Relaxed structures: In3S4

In In3S4, a fraction x of the In atoms was replaced by Ga. Every composition used one cell of 14 atoms with 6 of these sites, and the atoms and the lattice relaxed.

In3S4 (C2/m), relaxed in rev-vdW-DF2 (VASP):
{"group": "C2/m", "cell": {"a": 6.709, "b": 3.861, "c": 12.375, "beta": 100.66}, "sites": [["In", "2a", 0, 0, 0], ["In", "4i", 0.0748, 0.5, 0.7177], ["S", "4i", 0.1262, 0, 0.382], ["S", "4i", 0.2097, 0.5, 0.1292]]}

In3S4 (C2/m), relaxed in BEEF-vdW (VASP):
{"group": "C2/m", "cell": {"a": 6.797, "b": 3.903, "c": 12.986, "beta": 100.41}, "sites": [["In", "2a", 0, 0, 0], ["In", "4i", 0.0795, 0.5, 0.7267], ["S", "4i", 0.1202, 0, 0.3673], ["S", "4i", 0.2083, 0.5, 0.1242]]}

In3S4 (C2/m), relaxed in r2SCAN+D3(BJ) (VASP):
{"group": "C2/m", "cell": {"a": 6.662, "b": 3.832, "c": 12.39, "beta": 100.62}, "sites": [["In", "2a", 0, 0, 0], ["In", "4i", 0.0759, 0.5, 0.7203], ["S", "4i", 0.1245, 0, 0.3773], ["S", "4i", 0.2091, 0.5, 0.1274]]}

In2GaS4 (P21/m), relaxed in BEEF-vdW (VASP):
{"group": "P2_1/m", "cell": {"a": 6.652, "b": 3.793, "c": 12.977, "beta": 100.8}, "sites": [["Ga", "2e", 0.3329, 0.75, 0.7131], ["In", "2e", 0.1695, 0.75, 0.2657], ["In", "2e", 0.2552, 0.25, 0.0034], ["S", "2e", 0.0394, 0.75, 0.8766], ["S", "2e", 0.142, 0.25, 0.6377], ["S", "2e", 0.3801, 0.25, 0.3675], ["S", "2e", 0.4622, 0.75, 0.1252]]}

InGa2S4 (Pm), relaxed in BEEF-vdW (VASP):
{"group": "Pm", "cell": {"a": 6.583, "b": 3.684, "c": 12.896, "beta": 97.73}, "sites": [["Ga", "1a", 0.6114, 0, 0.7212], ["Ga", "1b", 0.1109, 0.5, 0.7277], ["Ga", "1b", 0.4696, 0.5, 0.9776], ["Ga", "1b", 0.9874, 0.5, 0.3], ["In", "1a", 0.4499, 0, 0.2627], ["In", "1a", 0.9623, 0, 0.0001], ["S", "1a", 0.1598, 0, 0.3823], ["S", "1a", 0.2535, 0, 0.8774], ["S", "1a", 0.616, 0, 0.0952], ["S", "1a", 0.9142, 0, 0.6412], ["S", "1b", 0.1315, 0.5, 0.1405], ["S", "1b", 0.4142, 0.5, 0.641], ["S", "1b", 0.6725, 0.5, 0.3587], ["S", "1b", 0.7469, 0.5, 0.8745]]}

InGa5S8 (P2/m), relaxed in BEEF-vdW (VASP):
{"group": "P2/m", "cell": {"a": 6.414, "b": 3.636, "c": 12.693, "beta": 101.07}, "sites": [["Ga", "1a", 0, 0, 0], ["Ga", "2m", 0.4084, 0, 0.2714], ["Ga", "2n", 0.0875, 0.5, 0.7278], ["In", "1e", 0.5, 0.5, 0], ["S", "2m", 0.1146, 0, 0.3609], ["S", "2m", 0.2746, 0, 0.8752], ["S", "2n", 0.2018, 0.5, 0.1203], ["S", "2n", 0.3868, 0.5, 0.642]]}

Ga3S4 (C2/m), relaxed in rev-vdW-DF2 (VASP):
{"group": "C2/m", "cell": {"a": 6.221, "b": 3.576, "c": 11.965, "beta": 100.48}, "sites": [["Ga", "2a", 0, 0, 0], ["Ga", "4i", 0.0782, 0.5, 0.724], ["S", "4i", 0.1223, 0, 0.3713], ["S", "4i", 0.2083, 0.5, 0.1222]]}

Ga3S4 (C2/m), relaxed in BEEF-vdW (VASP):
{"group": "C2/m", "cell": {"a": 6.295, "b": 3.609, "c": 12.526, "beta": 101.06}, "sites": [["Ga", "2a", 0, 0, 0], ["Ga", "4i", 0.0766, 0.5, 0.7319], ["S", "4i", 0.1255, 0, 0.3584], ["S", "4i", 0.2107, 0.5, 0.1174]]}

Ga3S4 (C2/m), relaxed in r2SCAN+D3(BJ) (VASP):
{"group": "C2/m", "cell": {"a": 6.172, "b": 3.543, "c": 11.946, "beta": 100.59}, "sites": [["Ga", "2a", 0, 0, 0], ["Ga", "4i", 0.0792, 0.5, 0.7258], ["S", "4i", 0.1215, 0, 0.3679], ["S", "4i", 0.2086, 0.5, 0.121]]}
